Relaxed structures: SnPtS4

Biaxial strain was applied to SnPtS4 in the (100) plane. Positive strain is tensile. Indices refer to the conventional cell of the ordered crystal (P2/m). On the hexagonal axes of the simpler crystal in which Sn and Pt aren't told apart, (100) is of the type {0001}. The atoms and the rest of the lattice relaxed, so that the only stress is the imposed one.

SnPtS4 (P2/m), -0.5% biaxial strain in the (100) plane, relaxed in PBE+D3(BJ):
{"group": "P2/m", "cell": {"a": 5.339, "b": 3.614, "c": 6.226, "beta": 90.81}, "sites": [["Pt", "1f", 0, 0.5, 0.5], ["S", "2m", 0.2414, 0, 0.3556], ["S", "2n", 0.2649, 0.5, 0.8154], ["Sn", "1a", 0, 0, 0]]}

SnPtS4 (P2/m), +0.5% biaxial strain in the (100) plane, relaxed in PBE+D3(BJ):
{"group": "P2/m", "cell": {"a": 5.258, "b": 3.65, "c": 6.288, "beta": 90.76}, "sites": [["Pt", "1f", 0, 0.5, 0.5], ["S", "2m", 0.2419, 0, 0.3558], ["S", "2n", 0.266, 0.5, 0.8147], ["Sn", "1a", 0, 0, 0]]}

SnPtS4 (P2/m), +1% biaxial strain in the (100) plane, other dimensions held, relaxed in PBE+D3(BJ):
{"group": "P2/m", "cell": {"a": 5.299, "b": 3.668, "c": 6.32, "beta": 90.79}, "sites": [["Pt", "1f", 0, 0.5, 0.5], ["S", "2m", 0.2392, 0, 0.3563], ["S", "2n", 0.2628, 0.5, 0.8144], ["Sn", "1a", 0, 0, 0]]}
